Relaxed structures: WTi2VC4

In WTi2VC4, one W atom in 4 was replaced by Cr, Zr or Mo. All runs used one cell of 32 atoms, in which the atoms and the lattice relaxed.

WTi2VC4 (P-1), relaxed in r2SCAN:
{"group": "P-1", "cell": {"a": 3.026, "b": 5.235, "c": 5.273, "alpha": 99.54, "beta": 106.65, "gamma": 90.02}, "sites": [["C", "2i", 0.124, 0.3706, 0.2479], ["C", "2i", 0.3779, 0.1224, 0.7561], ["Ti", "2i", 0.2516, 0.7533, 0.5033], ["V", "1a", 0, 0, 0], ["W", "1e", 0.5, 0.5, 0]]}

WTi2VC4 (P-1), relaxed in PBEsol:
{"group": "P-1", "cell": {"a": 3.006, "b": 5.2, "c": 5.238, "alpha": 99.51, "beta": 106.65, "gamma": 90.02}, "sites": [["C", "2i", 0.1244, 0.3699, 0.2488], ["C", "2i", 0.3778, 0.1216, 0.756], ["Ti", "2i", 0.2509, 0.7529, 0.5018], ["V", "1a", 0, 0, 0], ["W", "1e", 0.5, 0.5, 0]]}

Cr substituting for W in WTi2VC4 (P-1), 1 in 4, spin-polarized, relaxed in r2SCAN:
{"group": "P-1", "cell": {"a": 6.766, "b": 6.767, "c": 7.985, "alpha": 75.36, "beta": 65.06, "gamma": 72.34}, "sites": [["C", "2i", 0.0369, 0.2198, 0.4025], ["C", "2i", 0.095, 0.6538, 0.2169], ["C", "2i", 0.159, 0.0969, 0.0318], ["C", "2i", 0.2141, 0.5303, 0.8477], ["C", "2i", 0.2862, 0.9691, 0.653], ["C", "2i", 0.3449, 0.4033, 0.4673], ["C", "2i", 0.4069, 0.8489, 0.2801], ["C", "2i", 0.4625, 0.2782, 0.0974], ["Cr", "1d", 0.5, 0, 0], ["Ti", "2i", 0.0651, 0.9423, 0.3105], ["Ti", "2i", 0.1917, 0.8105, 0.9376], ["Ti", "2i", 0.3116, 0.6889, 0.5668], ["Ti", "2i", 0.4373, 0.5649, 0.1862], ["V", "2i", 0.1302, 0.374, 0.1213], ["V", "2i", 0.376, 0.1243, 0.3717], ["W", "1g", 0, 0.5, 0.5], ["W", "2i", 0.2515, 0.2465, 0.7523]]}

Cr substituting for W in WTi2VC4 (P-1), 1 in 4, spin-polarized, relaxed in PBEsol:
{"group": "P-1", "cell": {"a": 6.714, "b": 6.715, "c": 7.916, "alpha": 65.11, "beta": 75.38, "gamma": 72.23}, "sites": [["C", "2i", 0.0307, 0.7138, 0.3477], ["C", "2i", 0.0973, 0.1546, 0.0332], ["C", "2i", 0.1533, 0.5954, 0.7165], ["C", "2i", 0.224, 0.0359, 0.4036], ["C", "2i", 0.2812, 0.4625, 0.0982], ["C", "2i", 0.3492, 0.9061, 0.7781], ["C", "2i", 0.4046, 0.3395, 0.4671], ["C", "2i", 0.4691, 0.787, 0.1526], ["Cr", "1f", 0.5, 0, 0.5], ["Ti", "2i", 0.0635, 0.9383, 0.685], ["Ti", "2i", 0.1897, 0.8117, 0.0645], ["Ti", "2i", 0.3116, 0.6896, 0.4376], ["Ti", "2i", 0.4407, 0.5643, 0.8111], ["V", "2i", 0.1279, 0.3696, 0.3777], ["V", "2i", 0.3758, 0.1235, 0.1298], ["W", "1c", 0, 0.5, 0], ["W", "2i", 0.2541, 0.2475, 0.7467]]}

Zr substituting for W in WTi2VC4 (P-1), 1 in 4, relaxed in r2SCAN:
{"group": "P-1", "cell": {"a": 6.823, "b": 6.826, "c": 8.056, "alpha": 75.4, "beta": 64.98, "gamma": 72.36}, "sites": [["C", "2i", 0.0354, 0.2209, 0.4034], ["C", "2i", 0.0943, 0.6533, 0.218], ["C", "2i", 0.1459, 0.1006, 0.0325], ["C", "2i", 0.2134, 0.5294, 0.8478], ["C", "2i", 0.2862, 0.9695, 0.6523], ["C", "2i", 0.3443, 0.4042, 0.4677], ["C", "2i", 0.4038, 0.8442, 0.2919], ["C", "2i", 0.4597, 0.2893, 0.1011], ["Ti", "2i", 0.0613, 0.9413, 0.3138], ["Ti", "2i", 0.1903, 0.8074, 0.9364], ["Ti", "2i", 0.3119, 0.6881, 0.566], ["Ti", "2i", 0.4359, 0.5617, 0.1894], ["V", "2i", 0.1239, 0.3777, 0.1247], ["V", "2i", 0.3733, 0.1258, 0.3783], ["W", "1g", 0, 0.5, 0.5], ["W", "2i", 0.2479, 0.2515, 0.7488], ["Zr", "1d", 0.5, 0, 0]]}

Zr substituting for W in WTi2VC4 (P-1), 1 in 4, relaxed in PBEsol:
{"group": "P-1", "cell": {"a": 6.776, "b": 6.78, "c": 8.0, "alpha": 75.41, "beta": 64.95, "gamma": 72.35}, "sites": [["C", "2i", 0.0358, 0.2205, 0.4029], ["C", "2i", 0.0951, 0.6534, 0.2175], ["C", "2i", 0.1455, 0.1003, 0.0331], ["C", "2i", 0.2132, 0.5297, 0.8482], ["C", "2i", 0.2867, 0.9689, 0.6522], ["C", "2i", 0.3451, 0.4043, 0.4671], ["C", "2i", 0.403, 0.8444, 0.2921], ["C", "2i", 0.4596, 0.2892, 0.1013], ["Ti", "2i", 0.0609, 0.9405, 0.314], ["Ti", "2i", 0.191, 0.8082, 0.9364], ["Ti", "2i", 0.3112, 0.6873, 0.5666], ["Ti", "2i", 0.4368, 0.5627, 0.1889], ["V", "2i", 0.1237, 0.3775, 0.1248], ["V", "2i", 0.3736, 0.1261, 0.3775], ["W", "1g", 0, 0.5, 0.5], ["W", "2i", 0.2484, 0.2507, 0.749], ["Zr", "1d", 0.5, 0, 0]]}

Mo substituting for W in WTi2VC4 (P-1), 1 in 4, relaxed in r2SCAN:
{"group": "P-1", "cell": {"a": 6.786, "b": 6.792, "c": 8.001, "alpha": 65.09, "beta": 75.41, "gamma": 72.22}, "sites": [["C", "2i", 0.0293, 0.7142, 0.3476], ["C", "2i", 0.0969, 0.156, 0.0323], ["C", "2i", 0.1534, 0.5941, 0.718], ["C", "2i", 0.2179, 0.0369, 0.4016], ["C", "2i", 0.2802, 0.4632, 0.0976], ["C", "2i", 0.346, 0.9046, 0.785], ["C", "2i", 0.4022, 0.347, 0.4671], ["C", "2i", 0.4696, 0.7867, 0.1531], ["Mo", "1f", 0.5, 0, 0.5], ["Ti", "2i", 0.0619, 0.9373, 0.6864], ["Ti", "2i", 0.19, 0.8123, 0.0647], ["Ti", "2i", 0.3097, 0.6884, 0.4381], ["Ti", "2i", 0.4415, 0.5638, 0.812], ["V", "2i", 0.1265, 0.3719, 0.3772], ["V", "2i", 0.3749, 0.1245, 0.1281], ["W", "1c", 0, 0.5, 0], ["W", "2i", 0.2531, 0.2485, 0.7484]]}

Mo substituting for W in WTi2VC4 (P-1), 1 in 4, relaxed in PBEsol:
{"group": "P-1", "cell": {"a": 6.742, "b": 6.746, "c": 7.946, "alpha": 65.08, "beta": 75.41, "gamma": 72.21}, "sites": [["C", "2i", 0.0301, 0.7137, 0.3479], ["C", "2i", 0.0969, 0.155, 0.033], ["C", "2i", 0.1533, 0.5951, 0.7171], ["C", "2i", 0.218, 0.0371, 0.4015], ["C", "2i", 0.2807, 0.463, 0.098], ["C", "2i", 0.3462, 0.9039, 0.7848], ["C", "2i", 0.4025, 0.3472, 0.4664], ["C", "2i", 0.4692, 0.787, 0.1525], ["Mo", "1f", 0.5, 0, 0.5], ["Ti", "2i", 0.0621, 0.9378, 0.6863], ["Ti", "2i", 0.1894, 0.8118, 0.0644], ["Ti", "2i", 0.3105, 0.6889, 0.4374], ["Ti", "2i", 0.4403, 0.5628, 0.8126], ["V", "2i", 0.1264, 0.3726, 0.3763], ["V", "2i", 0.3752, 0.1246, 0.1271], ["W", "1c", 0, 0.5, 0], ["W", "2i", 0.252, 0.249, 0.7487]]}
